Relaxed structures from a DFT study of interstitial Pd in HfO2 (Pca21)

They can include metastable forms and reference structures, such as a clean host or a free molecule. Learned potentials proposed many of the starting structures, and made any amorphous part.

A periodic cell (Hf64O128Pd, charge -4), relaxed in r2SCAN:
193
Lattice="0 10.0601 10.1175 0 10.0601 -10.1175 -10.4923 10.0601 0" pbc="T T T"
O -1.11 10.218 -8.875
O -9.034 19.945 -8.881
O -3.855 14.877 -8.827
O -6.482 15.238 -8.809
O -1.999 12.918 -8.308
O -7.153 17.953 -8.309
Hf -0.141 8.882 -7.607
Hf -8.046 16.244 -7.595
Hf -2.749 11.235 -7.488
Hf -5.491 14.061 -7.324
O -4.516 12.191 -7.157
O -9.264 19.944 -6.37
O -1.364 10.233 -6.34
O -3.929 14.919 -6.258
O -6.567 15.51 -6.246
O -0.711 7.896 -5.775
O -0.701 12.923 -5.831
O -8.599 17.303 -5.787
O -3.326 17.288 -5.806
O -8.573 22.296 -5.836
O -5.895 18.035 -5.739
O -3.068 12.045 -5.26
O -5.755 13.204 -5.176
Hf -2.459 8.884 -5.067
Hf -4.998 11.32 -5.109
Hf -7.69 18.954 -5.12
Hf -10.321 21.291 -5.114
Hf -7.68 13.898 -4.995
Hf -2.405 13.927 -4.984
Hf -10.345 16.275 -5.045
Hf -5.046 16.299 -5.023
O -6.464 10.28 -3.864
O -9.088 19.928 -3.85
O -3.848 19.933 -3.87
O -6.452 20.311 -3.886
O -1.259 5.27 -3.777
O -3.872 9.842 -3.819
O -1.204 10.246 -3.826
O -9.126 14.895 -3.781
O -3.815 14.917 -3.761
O -1.175 15.264 -3.799
O -6.496 15.357 -3.754
O -9.05 24.96 -3.828
O -9.809 22.3 -3.366
O -7.155 22.96 -3.437
O -7.2 17.948 -3.314
O -1.916 17.931 -3.273
O -1.939 7.906 -3.226
O -9.798 17.265 -3.231
O -4.515 17.257 -3.244
O -1.913 12.992 -3.124
O -4.592 12.143 -3.048
O -7.254 13.043 -2.986
Hf -8.034 21.317 -2.66
Hf -5.438 8.924 -2.573
Hf -2.796 11.25 -2.589
Hf -8.088 11.255 -2.619
Hf -5.438 13.906 -2.559
Hf -5.462 18.898 -2.616
Hf -0.216 3.868 -2.517
Hf -2.826 6.223 -2.517
Hf -0.177 8.896 -2.547
Hf -0.127 13.907 -2.509
Hf -8.041 16.256 -2.526
Hf -2.774 16.261 -2.488
O -3.979 19.792 -1.381
O -6.707 20.249 -1.414
O -1.446 5.223 -1.259
O -4.012 9.849 -1.294
O -1.405 10.246 -1.311
O -6.656 10.268 -1.328
O -9.307 14.899 -1.268
O -4.047 14.895 -1.264
O -6.667 15.265 -1.262
O -1.432 15.264 -1.262
O -9.269 19.917 -1.298
O -9.363 25.063 -1.321
O -6.054 22.889 -1.06
O -8.636 22.36 -1.019
O -5.998 17.854 -0.864
O -3.381 22.296 -0.771
O -0.732 2.893 -0.656
O -3.336 7.184 -0.691
O -5.939 7.882 -0.725
O -0.705 7.887 -0.733
O -8.549 12.203 -0.664
O -3.268 12.197 -0.662
O -0.701 12.911 -0.733
O -8.578 17.241 -0.703
O -3.309 17.249 -0.691
O -0.708 17.955 -0.725
O -8.571 27.365 -0.734
O -5.903 12.955 -0.639
Hf -5.134 21.225 -0.367
Hf -5.04 11.243 -0.051
Hf -10.257 21.296 -0.076
Hf -2.502 3.849 -0.011
Hf -5.132 6.16 0.019
Hf -7.679 8.908 -0.038
Hf -2.448 8.889 -0.036
Hf -10.305 11.245 -0.037
Hf -7.686 13.902 -0.029
Hf -2.404 13.91 0.014
Hf -10.325 16.261 -0.006
Hf -5.076 16.263 -0.033
Hf -7.697 18.936 0.028
Hf -2.436 18.983 0.011
Hf -10.314 26.31 0.022
Hf -7.683 23.746 0.119
O -6.107 19.853 0.93
O -3.817 9.854 1.232
O -6.419 10.259 1.213
O -1.178 10.282 1.224
O -9.087 14.901 1.244
O -6.447 15.292 1.248
O -3.685 20.19 1.196
O -9.026 25.044 1.218
O -1.232 5.219 1.252
O -3.817 14.88 1.262
O -1.218 15.29 1.256
O -9.077 20.004 1.287
O -9.477 22.594 1.363
Pd -6.207 22.056 1.623
O -4.551 7.178 1.829
O -1.919 7.904 1.796
O -9.81 12.239 1.805
O -4.51 12.229 1.802
O -7.164 12.942 1.809
O -9.807 17.269 1.796
O -4.516 17.281 1.768
O -7.202 17.917 1.833
O -1.926 17.97 1.824
O -9.77 27.348 1.803
O -1.813 12.895 1.875
Hf -0.189 3.867 2.505
Hf -2.784 6.2 2.521
Hf -5.412 8.89 2.501
Hf -0.168 8.911 2.515
Hf -8.033 11.248 2.481
Hf -2.783 11.22 2.499
Hf -5.402 13.924 2.487
Hf -2.757 16.238 2.503
Hf -8.05 16.258 2.52
Hf -5.385 18.931 2.546
Hf -0.078 13.767 2.674
Hf -8.421 21.515 2.814
O -7.543 23.376 3.116
O -4.032 9.899 3.739
O -6.657 10.271 3.722
O -6.649 20.32 3.698
O -1.38 5.237 3.784
O -1.432 10.233 3.766
O -9.291 14.893 3.761
O -4.046 14.913 3.771
O -6.65 15.288 3.757
O -1.427 15.284 3.795
O -3.946 19.834 3.776
O -9.279 19.85 3.841
O -9.314 25.046 3.822
O -0.703 7.886 4.323
O -3.285 12.242 4.321
O -5.926 12.933 4.28
O -8.562 17.246 4.34
O -3.317 17.238 4.348
O -5.965 17.94 4.342
O -0.672 13.064 4.601
Hf -2.443 8.889 5.04
Hf -5.064 11.247 5.008
Hf -7.706 13.932 4.989
Hf -5.074 16.279 5.044
Hf -7.69 18.998 5.026
O -8.41 22.033 5.05
Hf -2.476 13.955 5.072
Hf -10.298 16.278 5.052
Hf -10.329 21.334 5.08
O -1.261 10.242 6.307
O -3.855 14.925 6.313
O -6.477 15.311 6.287
O -9.144 19.845 6.341
O -4.541 12.217 6.818
O -1.985 12.963 6.925
O -9.804 17.245 6.865
O -4.553 17.269 6.865
O -7.17 17.968 6.87
O -9.926 22.223 7.091
Hf -2.781 11.214 7.524
Hf -5.46 13.941 7.512
Hf -0.166 8.881 7.58
Hf -8.049 16.265 7.614
O -1.413 10.279 8.839
O -4.08 14.898 8.847
O -9.273 19.931 8.838
O -6.687 15.242 8.863

A periodic cell (Hf64O128Pd, charge -3, atomic moments summing to 0.8 μB), relaxed in r2SCAN:
193
Lattice="0 10.0601 10.1175 0 10.0601 -10.1175 -10.4923 10.0601 0" pbc="T T T"
O -1.226 10.269 -8.856
O -3.842 14.901 -8.858
O -6.447 15.278 -8.876
O -9.186 19.722 -8.745
O -1.975 12.976 -8.228
O -7.166 17.904 -8.248
Hf -0.199 8.873 -7.563
Hf -2.782 11.225 -7.594
Hf -5.408 13.92 -7.614
Hf -8.056 16.262 -7.577
O -6.655 15.275 -6.355
O -1.445 10.233 -6.292
O -4.044 14.908 -6.337
O -9.349 19.944 -6.206
O -3.307 12.229 -5.782
O -5.927 12.917 -5.831
O -3.339 17.281 -5.803
O -0.717 7.863 -5.729
O -0.688 12.955 -5.682
O -8.57 17.258 -5.744
O -5.966 17.953 -5.733
O -8.603 22.191 -5.266
Hf -5.066 11.236 -5.083
Hf -7.695 13.908 -5.099
Hf -5.072 16.266 -5.068
Hf -7.713 18.964 -5.052
Hf -2.464 8.852 -5.041
Hf -2.453 13.907 -5.044
Hf -10.33 16.23 -5.03
Hf -10.41 21.297 -4.928
O -6.436 10.236 -3.855
O -1.159 5.166 -3.77
O -3.834 9.869 -3.8
O -9.024 14.891 -3.792
O -3.815 14.934 -3.823
O -6.455 15.298 -3.85
O -1.213 15.283 -3.781
O -3.817 19.906 -3.776
O -6.456 20.32 -3.803
O -9.071 24.956 -3.78
O -1.255 10.216 -3.744
O -9.109 19.889 -3.733
O -7.097 12.881 -3.4
O -4.492 12.248 -3.308
O -9.791 17.271 -3.252
O -4.538 17.272 -3.252
O -1.896 17.946 -3.259
O -1.907 7.859 -3.233
O -1.92 12.918 -3.23
O -7.163 17.987 -3.241
O -7.181 23.012 -3.131
O -9.892 22.215 -3.04
Hf -8.043 11.247 -2.619
Hf -5.402 13.922 -2.604
Hf -8.051 16.31 -2.575
Hf -2.769 6.17 -2.513
Hf -5.431 8.888 -2.525
Hf -0.163 8.882 -2.504
Hf -2.81 11.224 -2.522
Hf -0.165 13.936 -2.501
Hf -2.786 16.279 -2.53
Hf -5.414 18.956 -2.518
Hf -8.056 21.304 -2.531
Hf -0.049 3.694 -2.402
O -6.687 10.236 -1.372
O -6.608 15.373 -1.356
O -4.025 9.87 -1.258
O -8.845 12.656 -1.306
O -4.009 14.914 -1.307
O -9.334 15.087 -1.307
O -1.395 15.304 -1.268
O -4.043 19.926 -1.255
O -6.661 20.315 -1.279
O -9.269 24.969 -1.253
O -1.424 5.189 -1.231
O -1.408 10.268 -1.249
O -9.278 19.924 -1.24
O -5.912 12.956 -0.916
O -5.981 7.828 -0.798
O -3.309 7.197 -0.707
O -0.698 7.901 -0.713
O -3.283 12.267 -0.729
O -0.679 12.962 -0.673
O -8.562 17.294 -0.713
O -3.323 17.267 -0.725
O -0.695 17.948 -0.709
O -5.926 17.962 -0.703
O -8.537 22.272 -0.674
O -3.301 22.268 -0.685
O -5.915 22.99 -0.686
O -8.577 27.342 -0.703
O -0.701 2.851 -0.564
Hf -7.756 14.092 -0.162
Hf -2.457 3.84 0.025
Hf -5.08 6.206 -0.033
Hf -2.444 8.902 0.008
Hf -2.436 13.959 -0.007
Hf -5.056 16.245 -0.009
Hf -10.354 16.294 0.017
Hf -7.679 18.945 0.006
Hf -2.433 18.958 0.01
Hf -10.306 21.306 -0.008
Hf -5.063 21.291 0
Hf -7.679 23.976 -0.006
Hf -10.293 26.346 0.02
Hf -7.689 8.946 0.062
Hf -4.958 11.306 0.078
Hf -10.124 11.279 0.158
Pd -7.389 11.784 0.649
O -6.12 9.883 1.068
O -9.126 14.852 1.234
O -3.834 14.915 1.217
O -6.511 15.212 1.229
O -6.432 20.293 1.249
O -1.236 5.251 1.286
O -3.659 9.945 1.294
O -1.126 10.237 1.268
O -1.214 15.279 1.259
O -9.045 19.924 1.259
O -3.831 19.918 1.264
O -9.069 24.937 1.261
O -4.516 7.206 1.778
O -1.893 7.874 1.806
O -1.911 12.927 1.787
O -9.762 17.243 1.811
O -4.546 17.241 1.804
O -7.156 17.917 1.83
O -1.927 17.936 1.814
O -9.779 22.286 1.807
O -4.539 22.277 1.809
O -7.147 22.977 1.793
O -4.505 12.224 1.943
O -9.836 27.242 1.875
O -9.958 12.168 2.102
Hf -2.795 6.196 2.519
Hf -0.141 8.865 2.514
Hf -0.164 13.916 2.512
Hf -8.036 16.206 2.543
Hf -2.808 16.221 2.521
Hf -5.409 18.93 2.528
Hf -8.018 21.29 2.498
Hf -0.217 3.904 2.58
Hf -5.362 8.838 2.578
Hf -2.723 11.263 2.583
Hf -5.563 13.85 2.615
Hf -8.206 11.405 2.904
O -7.501 13.333 3.024
O -1.443 5.222 3.814
O -4.005 9.865 3.816
O -1.383 10.203 3.78
O -6.652 10.275 3.761
O -4.01 14.867 3.768
O -9.332 14.968 3.813
O -1.404 15.266 3.799
O -6.564 15.456 3.832
O -9.25 19.904 3.759
O -4.033 19.933 3.783
O -6.647 20.315 3.754
O -9.295 24.944 3.801
O -0.699 7.874 4.333
O -0.718 12.879 4.264
O -3.324 17.248 4.316
O -8.568 17.268 4.344
O -8.557 22.283 4.264
O -3.241 12.177 4.443
O -5.896 17.997 4.365
O -5.764 13.006 4.641
Hf -7.663 18.935 5.032
Hf -10.311 21.264 4.977
Hf -2.432 8.879 5.063
Hf -5.019 11.226 5.115
Hf -7.641 13.929 5.052
Hf -2.406 13.911 5.096
Hf -10.313 16.283 5.107
Hf -5.046 16.259 5.062
O -1.191 10.24 6.294
O -3.803 14.888 6.319
O -6.443 15.28 6.332
O -9.068 19.906 6.298
O -9.799 22.281 6.636
O -7.156 17.934 6.828
O -1.874 12.902 6.945
O -9.782 17.269 6.902
O -4.513 17.256 6.877
O -4.523 12.183 6.962
Hf -0.156 8.925 7.616
Hf -2.765 11.214 7.611
Hf -5.418 13.896 7.578
Hf -8.026 16.279 7.607
O -1.438 10.193 8.821
O -4.04 14.894 8.844
O -6.654 15.262 8.844
O -9.278 20.015 8.859

A periodic cell (Hf64O128Pd, charge -1, atomic moments summing to 0.9 μB), relaxed in r2SCAN:
193
Lattice="0 10.0601 10.1175 0 10.0601 -10.1175 -10.4923 10.0601 0" pbc="T T T"
O -3.833 14.898 -8.865
O -6.445 15.271 -8.875
O -1.214 10.261 -8.845
O -9.11 19.862 -8.779
O -1.936 12.942 -8.289
O -7.165 17.899 -8.276
Hf -0.175 8.88 -7.579
Hf -2.793 11.233 -7.589
Hf -5.411 13.915 -7.605
Hf -8.047 16.248 -7.59
O -6.656 15.277 -6.352
O -1.449 10.237 -6.302
O -4.039 14.909 -6.341
O -9.37 19.945 -6.223
O -0.72 7.873 -5.771
O -3.323 12.237 -5.791
O -5.94 12.921 -5.798
O -0.695 12.927 -5.768
O -8.578 17.266 -5.766
O -3.336 17.279 -5.803
O -5.968 17.951 -5.748
O -8.636 22.205 -5.351
Hf -2.47 8.858 -5.057
Hf -5.072 11.23 -5.078
Hf -7.695 13.914 -5.085
Hf -2.45 13.916 -5.067
Hf -10.331 16.251 -5.07
Hf -5.07 16.265 -5.068
Hf -7.708 18.955 -5.044
Hf -10.428 21.301 -4.928
O -1.192 5.193 -3.8
O -3.844 9.867 -3.808
O -1.261 10.208 -3.753
O -6.456 10.255 -3.832
O -9.069 14.901 -3.824
O -3.821 14.918 -3.822
O -6.464 15.295 -3.845
O -1.213 15.28 -3.802
O -3.815 19.921 -3.786
O -6.454 20.311 -3.803
O -9.077 24.944 -3.814
O -9.105 19.897 -3.746
O -4.514 12.236 -3.284
O -7.147 12.921 -3.307
O -1.907 12.9 -3.275
O -9.795 17.266 -3.265
O -4.534 17.268 -3.256
O -7.16 17.978 -3.251
O -1.912 7.862 -3.248
O -1.899 17.954 -3.244
O -7.187 22.997 -3.169
O -9.88 22.22 -3.071
Hf -8.038 11.238 -2.582
Hf -5.397 13.922 -2.584
Hf -8.055 16.308 -2.6
Hf -0.167 3.817 -2.53
Hf -2.797 6.191 -2.525
Hf -5.44 8.885 -2.536
Hf -0.164 8.881 -2.51
Hf -2.799 11.22 -2.535
Hf -0.163 13.93 -2.513
Hf -2.786 16.269 -2.538
Hf -5.406 18.953 -2.519
Hf -8.052 21.299 -2.526
O -6.606 15.388 -1.357
O -1.418 5.208 -1.268
O -4.016 9.847 -1.276
O -6.674 10.225 -1.334
O -1.404 10.257 -1.253
O -4.007 14.912 -1.3
O -9.315 14.99 -1.337
O -1.394 15.295 -1.277
O -4.017 19.921 -1.263
O -6.654 20.308 -1.278
O -9.267 24.962 -1.275
O -9.274 19.911 -1.241
O -8.701 12.414 -0.955
O -5.968 7.834 -0.785
O -5.892 12.975 -0.844
O -0.715 2.849 -0.697
O -3.311 7.192 -0.713
O -0.695 7.893 -0.722
O -3.279 12.248 -0.737
O -0.683 12.951 -0.685
O -8.557 17.259 -0.73
O -3.317 17.261 -0.721
O -5.923 17.965 -0.705
O -0.69 17.954 -0.712
O -8.543 22.269 -0.682
O -3.305 22.271 -0.691
O -5.924 22.979 -0.702
O -8.567 27.322 -0.717
Hf -7.744 14.144 -0.185
Hf -2.458 3.851 -0.002
Hf -5.076 6.192 -0.03
Hf -7.673 8.881 0.046
Hf -2.433 8.887 0.008
Hf -10.294 11.23 0.041
Hf -4.951 11.25 0.014
Hf -2.435 13.947 -0.006
Hf -10.336 16.285 -0.007
Hf -5.047 16.254 -0.005
Hf -7.683 18.94 0
Hf -2.439 18.946 0.008
Hf -10.305 21.3 -0.005
Hf -5.065 21.289 -0.003
Hf -7.677 23.968 -0.009
Hf -10.297 26.331 0
Pd -7.312 11.839 0.7
O -6.189 9.942 1.108
O -9.094 14.893 1.208
O -3.826 14.915 1.234
O -6.487 15.18 1.223
O -9.072 24.95 1.247
O -1.218 5.236 1.256
O -3.694 9.929 1.271
O -1.141 10.238 1.272
O -1.205 15.282 1.254
O -9.047 19.924 1.269
O -3.825 19.924 1.261
O -6.44 20.293 1.251
O -4.52 7.204 1.778
O -1.893 7.877 1.807
O -1.921 12.926 1.801
O -9.771 17.253 1.794
O -4.543 17.25 1.802
O -7.152 17.911 1.81
O -1.918 17.948 1.808
O -9.784 22.289 1.814
O -4.542 22.281 1.809
O -7.157 22.978 1.806
O -9.807 27.292 1.833
O -9.85 12.235 1.879
O -4.549 12.235 1.885
Hf -0.195 3.895 2.53
Hf -2.794 6.2 2.514
Hf -0.142 8.874 2.528
Hf -0.167 13.913 2.516
Hf -8.036 16.226 2.532
Hf -2.799 16.245 2.514
Hf -5.414 18.937 2.527
Hf -8.032 21.293 2.517
Hf -5.371 8.838 2.568
Hf -2.745 11.247 2.565
Hf -5.487 13.886 2.627
Hf -8.22 11.356 2.897
O -7.421 13.259 2.941
O -1.425 5.22 3.787
O -4.016 9.866 3.802
O -1.392 10.229 3.795
O -6.669 10.271 3.769
O -9.307 14.94 3.779
O -4.018 14.882 3.768
O -1.412 15.276 3.784
O -6.572 15.444 3.815
O -9.271 19.926 3.787
O -4.041 19.935 3.779
O -6.658 20.315 3.765
O -9.29 24.957 3.779
O -0.702 7.878 4.34
O -0.706 12.908 4.309
O -8.573 17.271 4.323
O -3.331 17.252 4.316
O -8.567 22.287 4.316
O -3.271 12.195 4.389
O -5.916 18 4.364
O -5.755 13.026 4.648
Hf -7.635 13.916 5.01
Hf -7.681 18.942 5.042
Hf -10.315 21.289 5.033
Hf -2.432 8.882 5.063
Hf -5.03 11.226 5.11
Hf -2.446 13.918 5.057
Hf -10.309 16.266 5.073
Hf -5.065 16.273 5.059
O -1.192 10.245 6.326
O -3.825 14.897 6.309
O -6.462 15.285 6.319
O -9.075 19.919 6.319
O -7.164 17.938 6.835
O -9.793 22.298 6.781
O -1.916 12.915 6.881
O -9.779 17.258 6.878
O -4.529 17.262 6.872
O -4.525 12.18 6.953
Hf -0.149 8.893 7.605
Hf -2.772 11.225 7.609
Hf -5.431 13.893 7.563
Hf -8.025 16.251 7.579
O -4.041 14.887 8.836
O -6.652 15.26 8.836
O -1.386 10.249 8.867
O -9.267 19.978 8.875

A periodic cell (Hf64O128Pd, charge +1, atomic moments summing to 1 μB), relaxed in r2SCAN:
193
Lattice="0 10.0601 10.1175 0 10.0601 -10.1175 -10.4923 10.0601 0" pbc="T T T"
O -6.444 15.272 -8.851
O -1.22 10.248 -8.833
O -3.825 14.904 -8.845
O -9.108 19.841 -8.745
O -1.925 12.922 -8.298
O -7.145 17.891 -8.274
Hf -0.19 8.857 -7.562
Hf -2.8 11.236 -7.567
Hf -5.413 13.914 -7.578
Hf -8.049 16.229 -7.563
O -1.444 10.237 -6.296
O -4.034 14.908 -6.318
O -6.658 15.274 -6.313
O -9.358 19.955 -6.232
O -0.719 7.87 -5.759
O -3.333 12.235 -5.766
O -5.947 12.917 -5.773
O -0.72 12.92 -5.777
O -8.581 17.269 -5.768
O -3.341 17.282 -5.79
O -5.957 17.943 -5.741
O -8.635 22.32 -5.67
Hf -2.466 8.867 -5.043
Hf -5.075 11.234 -5.048
Hf -7.688 13.909 -5.04
Hf -2.453 13.919 -5.048
Hf -10.322 16.255 -5.046
Hf -5.071 16.252 -5.038
Hf -7.706 18.939 -5.023
Hf -10.39 21.315 -4.97
O -1.191 5.21 -3.779
O -3.84 9.865 -3.79
O -6.463 10.247 -3.803
O -1.229 10.232 -3.764
O -9.069 14.902 -3.781
O -3.827 14.905 -3.792
O -6.455 15.283 -3.789
O -1.212 15.28 -3.785
O -9.082 19.94 -3.759
O -3.828 19.936 -3.785
O -6.452 20.315 -3.805
O -9.075 24.965 -3.786
O -7.139 12.907 -3.25
O -1.895 12.902 -3.263
O -9.778 17.278 -3.254
O -1.908 7.883 -3.232
O -4.52 12.229 -3.235
O -4.532 17.268 -3.241
O -7.157 17.969 -3.235
O -1.911 17.956 -3.231
O -9.805 22.284 -3.186
O -7.164 22.985 -3.241
Hf -8.076 11.224 -2.612
Hf -0.162 3.85 -2.508
Hf -2.786 6.205 -2.514
Hf -5.429 8.87 -2.52
Hf -0.155 8.891 -2.506
Hf -2.771 11.217 -2.548
Hf -5.394 13.912 -2.526
Hf -0.164 13.928 -2.504
Hf -8.048 16.298 -2.544
Hf -2.792 16.268 -2.525
Hf -5.404 18.961 -2.521
Hf -8.034 21.301 -2.51
O -1.41 5.217 -1.253
O -4.01 9.858 -1.26
O -6.745 10.18 -1.32
O -4.008 14.924 -1.27
O -9.287 14.976 -1.265
O -6.639 15.346 -1.282
O -1.396 15.303 -1.259
O -4.034 19.938 -1.258
O -6.649 20.316 -1.269
O -9.274 24.967 -1.259
O -1.397 10.258 -1.25
O -9.272 19.937 -1.245
O -8.69 12.463 -0.885
O -0.728 2.847 -0.712
O -3.316 7.201 -0.711
O -5.965 7.838 -0.749
O -0.685 7.897 -0.718
O -3.233 12.26 -0.748
O -5.844 13.006 -0.7
O -0.674 12.951 -0.692
O -8.561 17.278 -0.707
O -3.313 17.272 -0.715
O -5.929 17.969 -0.704
O -0.695 17.962 -0.694
O -8.553 22.29 -0.7
O -3.332 22.299 -0.716
O -5.944 22.979 -0.714
O -8.59 27.316 -0.729
Hf -2.458 3.857 0.01
Hf -5.063 6.186 0.002
Hf -2.412 8.874 0.017
Hf -10.384 11.226 0.036
Hf -4.824 11.27 0.041
Hf -2.418 13.963 0.012
Hf -7.706 14.123 -0.03
Hf -10.329 16.292 0.018
Hf -5.042 16.293 0.002
Hf -7.683 18.959 0.009
Hf -2.457 18.952 0.018
Hf -10.303 21.306 0.018
Hf -5.068 21.299 0.01
Hf -7.687 23.976 0.01
Hf -10.323 26.321 0.013
Hf -7.687 8.769 0.076
Pd -7.363 11.491 0.319
O -6.194 10.036 1.174
O -1.204 5.221 1.273
O -3.672 9.93 1.288
O -1.135 10.243 1.289
O -9.077 14.93 1.267
O -3.828 14.909 1.27
O -6.452 15.296 1.26
O -1.208 15.284 1.272
O -9.045 19.94 1.275
O -3.828 19.936 1.274
O -6.44 20.314 1.266
O -9.077 24.951 1.268
O -4.51 7.212 1.791
O -1.885 7.871 1.81
O -9.831 12.231 1.833
O -4.503 12.252 1.834
O -1.901 12.925 1.801
O -9.773 17.27 1.819
O -4.529 17.267 1.813
O -1.917 17.942 1.822
O -7.157 17.954 1.823
O -9.772 22.297 1.831
O -4.537 22.294 1.82
O -7.155 22.981 1.819
O -9.79 27.294 1.829
O -7.223 12.944 1.919
Hf -2.785 6.202 2.536
Hf -0.147 8.886 2.545
Hf -5.412 13.932 2.548
Hf -0.164 13.914 2.537
Hf -2.794 16.261 2.547
Hf -5.412 18.954 2.532
Hf -8.027 21.298 2.54
Hf -0.193 3.874 2.551
Hf -5.364 8.832 2.599
Hf -2.724 11.258 2.585
Hf -8.039 16.292 2.559
Hf -8.203 11.243 2.753
O -1.415 5.222 3.803
O -4.034 9.889 3.81
O -6.697 10.228 3.765
O -1.403 10.232 3.818
O -9.282 14.904 3.8
O -4.042 14.897 3.801
O -6.648 15.288 3.794
O -1.413 15.273 3.804
O -9.272 19.928 3.8
O -4.047 19.933 3.803
O -6.652 20.307 3.792
O -9.284 24.951 3.809
O -5.965 12.912 4.344
O -0.722 12.896 4.318
O -3.333 17.256 4.343
O -5.949 17.943 4.335
O -0.705 7.881 4.356
O -3.324 12.239 4.372
O -8.577 17.26 4.35
O -8.567 22.283 4.358
Hf -10.327 21.289 5.049
Hf -2.442 8.878 5.089
Hf -5.071 11.244 5.076
Hf -2.442 13.923 5.084
Hf -7.68 13.953 5.083
Hf -10.324 16.267 5.082
Hf -5.067 16.27 5.073
Hf -7.68 18.941 5.053
O -1.202 10.254 6.343
O -3.826 14.908 6.33
O -6.452 15.275 6.323
O -9.086 19.911 6.319
O -7.154 17.931 6.846
O -9.795 22.302 6.819
O -4.538 12.234 6.875
O -1.908 12.925 6.884
O -9.787 17.265 6.888
O -4.533 17.267 6.872
Hf -0.17 8.89 7.618
Hf -2.794 11.241 7.6
Hf -5.416 13.911 7.602
Hf -8.037 16.26 7.591
O -1.433 10.253 8.876
O -4.034 14.9 8.856
O -6.659 15.27 8.85
O -9.322 20.014 8.878
